Relaxed structures: Mo2WCo3AlGe2

In Mo2WCo3AlGe2, every Co atom was replaced by Ni, Pd or Ir. Each began in the structure of Mo2WCo3AlGe2, and the atoms and the lattice relaxed within its symmetry.

Mo2WCo3AlGe2 (Pm), relaxed in r2SCAN:
{"group": "Pm", "cell": {"a": 6.179, "b": 3.591, "c": 6.185, "beta": 119.82}, "sites": [["Al", "1a", 0.3325, 0, 0.6743], ["Co", "1a", 0.014, 0, 0.254], ["Co", "1a", 0.2531, 0, 0.0124], ["Co", "1a", 0.7405, 0, 0.7408], ["Ge", "1a", 0.6738, 0, 0.3322], ["Ge", "1b", 0.9917, 0.5, 0.991], ["Mo", "1b", 0.5848, 0.5, 0.0005], ["Mo", "1b", 0.9995, 0.5, 0.5836], ["W", "1b", 0.4101, 0.5, 0.4111]]}

Mo2WNi3AlGe2 (Pm), relaxed in PBEsol:
{"group": "Pm", "cell": {"a": 6.078, "b": 3.721, "c": 6.078, "beta": 119.96}, "sites": [["Al", "1a", 0.6702, 0, 0.3382], ["Ge", "1a", 0.332, 0, 0.6624], ["Ge", "1b", 0.9971, 0.5, 0.9995], ["Mo", "1b", 0.0012, 0.5, 0.4195], ["Mo", "1b", 0.5792, 0.5, 0.5813], ["Ni", "1a", 0.0028, 0, 0.7561], ["Ni", "1a", 0.248, 0, 0.2429], ["Ni", "1a", 0.7506, 0, 0.001], ["W", "1b", 0.4187, 0.5, 0.9991]]}

Mo2WPd3AlGe2 (Pm), relaxed in PBEsol:
{"group": "Pm", "cell": {"a": 6.356, "b": 3.825, "c": 6.357, "beta": 119.97}, "sites": [["Al", "1a", 0.3364, 0, 0.6687], ["Ge", "1a", 0.6631, 0, 0.3319], ["Ge", "1b", 0.0003, 0.5, 0.9992], ["Mo", "1b", 0.4173, 0.5, 0.0099], ["Mo", "1b", 0.5944, 0.5, 0.5818], ["Pd", "1a", 0.0059, 0, 0.7451], ["Pd", "1a", 0.2506, 0, 0.2596], ["Pd", "1a", 0.7429, 0, 0.9959], ["W", "1b", 0.9891, 0.5, 0.4078]]}

Mo2WIr3AlGe2 (Pm), relaxed in PBEsol:
{"group": "Pm", "cell": {"a": 6.297, "b": 3.863, "c": 6.31, "beta": 119.92}, "sites": [["Al", "1a", 0.6675, 0, 0.3402], ["Ge", "1a", 0.3272, 0, 0.6594], ["Ge", "1b", 0.006, 0.5, 0.9992], ["Ir", "1a", 0.2625, 0, 0.0002], ["Ir", "1a", 0.742, 0, 0.7488], ["Ir", "1a", 0.9921, 0, 0.2506], ["Mo", "1b", 0.4168, 0.5, 0.4167], ["Mo", "1b", 0.9984, 0.5, 0.5814], ["W", "1b", 0.5875, 0.5, 0.0035]]}

Mo2WPd3AlGe2 (Pm), held on the lattice of Mo2WCo3AlGe2, relaxed in r2SCAN:
{"group": "Pm", "cell": {"a": 6.179, "b": 3.591, "c": 6.183, "beta": 119.82}, "sites": [["Al", "1a", 0.3324, 0, 0.669], ["Ge", "1a", 0.6687, 0, 0.3323], ["Ge", "1b", 0.9984, 0.5, 0.9984], ["Mo", "1b", 0.5911, 0.5, 0.0048], ["Mo", "1b", 0.9942, 0.5, 0.5858], ["Pd", "1a", 0.0087, 0, 0.2603], ["Pd", "1a", 0.2536, 0, 0.9958], ["Pd", "1a", 0.7389, 0, 0.745], ["W", "1b", 0.4141, 0.5, 0.4087]]}

Mo2WPd3AlGe2 (Pm), held on the lattice of Mo2WCo3AlGe2, relaxed in PBEsol:
{"group": "Pm", "cell": {"a": 6.133, "b": 3.609, "c": 6.137, "beta": 119.86}, "sites": [["Al", "1a", 0.3323, 0, 0.6692], ["Ge", "1a", 0.669, 0, 0.3322], ["Ge", "1b", 0.9982, 0.5, 0.9982], ["Mo", "1b", 0.5898, 0.5, 0.0044], ["Mo", "1b", 0.9943, 0.5, 0.5846], ["Pd", "1a", 0.0083, 0, 0.2594], ["Pd", "1a", 0.2533, 0, 0.9964], ["Pd", "1a", 0.7398, 0, 0.7454], ["W", "1b", 0.4152, 0.5, 0.4103]]}
